Crystal record: V3Se2 (I4/mmm)

This crystal was built from Nb3Se2 (I4/mmm) by replacing Nb by V.

Method
Structure relaxed by rVV10 in our DFT code. Also run on that structure: the hybrid HSE06 (our DFT code). Relaxed separately: r2SCAN+rVV10 (VASP) and SCAN+rVV10 (VASP).

Computing times, on virtual CPUs of a shared Intel Xeon server
Method | k-points | One run
rVV10 (our DFT code) | 10×10×10 | 42 s on 1 CPU
r2SCAN+rVV10 (VASP) | 10×10×10 | not given
SCAN+rVV10 (VASP) | 10×10×10 | not given
HSE06 (our DFT code) | 8×8×8 | 1.9 min on 6 CPUs
RPA@r2SCAN (VASP) | n/a | not given
PBEsol+DMFT (w2dynamics) | 12×12×12 | not given
One run is the wall time to compute the 5-atom cell from scratch, at fixed geometry with those k-points, plus any analysis of its bands, orbitals and charges, which differs between methods. The RPA's time for a cell covers about twenty starts of its program, on the primitive cell and several k-meshes, which count as one run. DMFT's k-points and times are for primitive cells, which can have fewer atoms, and one run covers its bands and all the iterations of its loop.

HSE06 tends to make a metal's bands too wide and its moments too large, so a GGA is often nearer to measurement. SCAN+rVV10 is the meta-GGA SCAN with nonlocal correlation for dispersion forces. The density of states is a broadened average over interpolated bands, and can be 20% or more from the value at the Fermi level itself. The geometry comes from the rVV10 functional, which tends to make lattice constants too large, by up to about 3%.

Structure
Tetragonal, I4/mmm (No. 139), with a = 3.198 Å, c = 16.699 Å
Se 4e (0, 0, 0.1581)
V 2a (0, 0, 0), 4e (0, 0, 0.4159)

Properties
Property | rVV10 | HSE06 | r2SCAN+rVV10 | SCAN+rVV10
Formation energy (eV/atom) | −0.463 | n/a | −0.615 | −0.592
Volume per atom (Å³) | 17.08 | n/a | 16.49 | 16.62
Bulk modulus (GPa) | 69 | n/a | n/a | n/a
Density of states at E_F (states/eV per atom) | 0.68 | 0.39 | 0.61 | 0.57
Shear modulus (GPa) | 34 | n/a | n/a | n/a
Highest phonon at Γ (cm⁻¹) | 349 | n/a | 372 | n/a

It has no band gap in rVV10, and the states at the Fermi level are mainly V d. It has none in HSE06 either. Dynamical mean-field theory (PBEsol+DMFT in w2dynamics; U = 4.9 eV and J = 0.64 eV on V d; a static U of 3 eV on Se p) describes the paramagnet at 600 K. Such results depend on U and J, and some true Mott insulators stay metals. The paramagnet is a Fermi liquid. It has a mass enhancement of 1.3 and no large unscreened d moment.

Stability
At 0 K, rVV10 finds no imaginary vibration at the zone centre. The RPA's numerical error is about 5 meV per atom in a crystal with a clear gap and 15 in one without, or at times three times that, so it doesn't resolve smaller differences. In RPA@r2SCAN (VASP), at the rVV10 geometry and so with some strain energy, this crystal's formation energy from the elements is −0.605 eV/atom.